Relaxed structures: MoSeS

One point defect at a time was put into strained MoSeS: Mo-on-S antisite; S interstitial; H interstitial. The perfect cell has 24 atoms. Its lattice was held, and the atoms relaxed.

MoSeS (P-3m1), under +3.6% of biaxial strain in the (0001) plane (on the ordered crystal's own axes), relaxed in rev-vdW-DF2 (VASP):
{"group": "P-3m1", "cell": {"a": 3.327, "c": 12.543}, "sites": [["Mo", "2d", "1/3", "2/3", 0.24], ["S", "2d", "1/3", "2/3", 0.88], ["Se", "2d", "1/3", "2/3", 0.6261]]}

A neutral Mo-on-S antisite in MoSeS (P-3m1), under +3.6% of biaxial strain in the (0001) plane (on the ordered crystal's own axes), 24-atom cell, spin-polarized, relaxed in rev-vdW-DF2 (VASP) (doubtful: the cells may differ in a second way, such as a distortion that only some of them made, so their differences needn't come from the stated change):
{"group": "P3m1", "cell": {"a": 6.655, "c": 12.543}, "sites": [["Mo", "1a", 0, 0, 0.2155], ["Mo", "1a", 0, 0, 0.9659], ["Mo", "1b", "1/3", "2/3", 0.7733], ["Mo", "3d", 0.0041, 0.5021, 0.2182], ["Mo", "3d", 0.3305, 0.1652, 0.7804], ["S", "1b", "1/3", "2/3", 0.1004], ["S", "3d", 0.0083, 0.5042, 0.8933], ["S", "3d", 0.3309, 0.1655, 0.0946], ["Se", "1a", 0, 0, 0.6495], ["Se", "1b", "1/3", "2/3", 0.3546], ["Se", "3d", 0.3316, 0.1658, 0.3512], ["Se", "3d", 0.5021, 0.0042, 0.6426]]}

A neutral S interstitial in MoSeS (P-3m1), under +3.6% of biaxial strain in the (0001) plane (on the ordered crystal's own axes), 24-atom cell, relaxed in rev-vdW-DF2 (VASP) (doubtful: the cells may differ in a second way, such as a distortion that only some of them made, so their differences needn't come from the stated change):
{"group": "C2/m", "cell": {"a": 11.527, "b": 6.655, "c": 12.543, "beta": 90.0}, "sites": [["Mo", "4i", 0.2436, 0.5, 0.787], ["Mo", "4i", 0.2473, 0, 0.7815], ["Mo", "8j", 0.0011, 0.2546, 0.215], ["S", "2c", 0, 0, 0.5], ["S", "4i", 0.0854, 0, 0.0977], ["S", "4i", 0.0871, 0.5, 0.0978], ["S", "8j", 0.1642, 0.2471, 0.9029], ["Se", "4i", 0.0851, 0.5, 0.3523], ["Se", "4i", 0.0884, 0, 0.3374], ["Se", "8j", 0.1635, 0.253, 0.6489]]}

A neutral H interstitial in MoSeS (P-3m1), under +3.6% of biaxial strain in the (0001) plane (on the ordered crystal's own axes), 24-atom cell, relaxed in rev-vdW-DF2 (VASP):
{"group": "P3m1", "cell": {"a": 6.655, "c": 12.543}, "sites": [["H", "1b", "1/3", "2/3", 0.7567], ["Mo", "1a", 0, 0, 0.7601], ["Mo", "1c", "2/3", "1/3", 0.2403], ["Mo", "3d", 0.1666, 0.3332, 0.2402], ["Mo", "3d", 0.5028, 0.0057, 0.7603], ["S", "1a", 0, 0, 0.1204], ["S", "1c", "2/3", "1/3", 0.8813], ["S", "3d", 0.1642, 0.3284, 0.881], ["S", "3d", 0.5, 0, 0.1203], ["Se", "1a", 0, 0, 0.3745], ["Se", "1c", "2/3", "1/3", 0.6243], ["Se", "3d", 0.0001, 0.5, 0.3744], ["Se", "3d", 0.1647, 0.3295, 0.6244]]}
